Crystal record: HfRh2Al5 (I4/mmm)

The starting structure is a calculated one from the Alexandria database (agm002134278).

Our DFT code relaxed the cell in r2SCAN, with our DFT code's soft PAW datasets, plane waves to 500 eV, Gaussian smearing of 0.1 eV. That geometry also served for the hybrid HSE06 (our DFT code). A copy was also relaxed with PBEsol (our DFT code) and the machine-learned potential PET-MAD-S 1.6.

Computing times, on virtual CPUs of a shared AMD EPYC server
Method | k-points | One run
r2SCAN (our DFT code) | 9×9×9 | 43 s on 1 CPU
r2SCAN (VASP) | 9×9×9 | not given
PBEsol (our DFT code) | 9×9×9 | 32 s on 1 CPU
r2SCAN+SOC (our DFT code) | 9×9×9 | 58 s on 2 CPUs
HSE06 (our DFT code) | 9×9×9 | 36 s on 12 CPUs
PET-MAD-S 1.6 | n/a | under 1 s on 1 CPU
One run is the wall time to compute the 8-atom cell from scratch, at fixed geometry with those k-points, plus any analysis of its bands, orbitals and charges, which differs between methods.

HSE06 tends to make a metal's bands too wide and its moments too large, so a GGA is often nearer to measurement. The density of states is a broadened average over interpolated bands, and can be 20% or more from the value at the Fermi level itself.

{"space_group": "I4/mmm (No. 139)", "abc_angstrom": [4.062, 4.062, 14.836], "angles": [90, 90, 90], "sites": [["Al", "2b", 0, 0, 0.5], ["Al", "8g", 0, 0.5, 0.1441], ["Rh", "4e", 0, 0, 0.2386], ["Hf", "2a", 0, 0, 0]]}

At 0 K, PBEsol finds no imaginary vibration at the zone centre.

Property | r2SCAN | HSE06 | PBEsol | PET-MAD-S 1.6
Formation energy (eV/atom) | −0.781 | n/a | −0.730 | −0.770
Volume per atom (Å³) | 15.30 | n/a | 15.19 | 15.29
Bulk modulus (GPa) | n/a | n/a | 135 | 128
Density of states at E_F (states/eV per atom) | 0.43 | 0.36 | 0.45 | n/a
Shear modulus (GPa) | n/a | n/a | 86 | 81
Debye temperature from elasticity (K) | n/a | n/a | 463 | 450
Highest phonon at Γ (cm⁻¹) | n/a | n/a | 360 | 360

It has no band gap in r2SCAN, and the states at the Fermi level are mainly Rh d and Hf d. It has none in HSE06 either.